Tetragonal RuIrNi from first principles

RuIrNi was derived from RuCoNi (I4mm; itself made from Ni by substitution) by replacing Co by Ir.

PBEsol: plane-wave DFT (VASP), gave the structure
PET-OMat-S: machine-learned potential, relaxed for itself

Computing times, on virtual CPUs of a shared server
Method | k-points | One run
PBEsol (VASP) | 15×15×15 | 2.1 min on 1 CPU
LAK (VASP) | 15×15×15 | 5.1 min on 2 CPUs
PET-OMat-S | n/a | under 1 s on 1 CPU
One run is the wall time to compute the 3-atom cell from scratch, at fixed geometry with those k-points, plus any analysis of its bands, orbitals and charges, which differs between methods.

The properties listed below are for a state with no moment on Ni. The plasma energy is the unscreened one, from the bands' slopes on the Fermi surface, which was sampled on a fine grid of its own, and not on the k-mesh. It is not the plasmon's energy, which is shifted by transitions between bands. Among metals that have been measured, Drude fits to optical data mostly come within 10% of such values for simple and noble metals. They are up to about 40% lower for transition metals and their compounds, and lower still for strongly correlated ones. The mean over directions is a root mean square. Spin-orbit coupling can matter with Ir: in tests on metals with 5d elements, it lowered the plasma energy by 5% typically and 17% at most. The product ρλ of resistivity and mean free path follows from the Fermi surface alone, which was sampled on a fine grid of its own, and not on the k-mesh. It assumes one mean free path λ for all electrons, and gives neither ρ nor λ by itself. The smaller it is, the less resistivity a thin film's or wire's surfaces add. As a guide to real films it is rough: among metals that have been measured, fits to resistivity against thickness match it for some, and are larger for most, at times tenfold. The mean over directions is a harmonic one, and can be far from the value in any one direction: here the values in the basal plane and along c differ by a factor of up to 1.6. Spin-orbit coupling can matter with Ir: in tests on W and Pt, it raised ρλ by 10 to 25%.

The crystal is tetragonal, I4mm (No. 107), with a = 2.664 Å, c = 10.757 Å. Its sites are Ir 2a (0, 0, 0.6672); Ni 2a (0, 0, 0.3349); Ru 2a (0, 0, 0.9979).

At 0 K, PET-OMat-S finds no imaginary vibration in a supercell of 48 atoms. In PBEsol it is unstable against its elements.

Property | Method and value
Formation energy (eV/atom) | PBEsol gives 0.057, PET-OMat-S gives 0.049
Volume per atom (Å³) | PBEsol gives 12.72, PET-OMat-S gives 13.14
Drude plasma energy (mean over directions), in eV | PBEsol gives 6.83
Resistivity times mean free path, ρλ (mean over directions), in 10⁻¹⁶ Ω m² | PBEsol gives 4.73

It has no band gap in PBEsol, and the states at the Fermi level are mainly Ni d, Ru d and Ir d.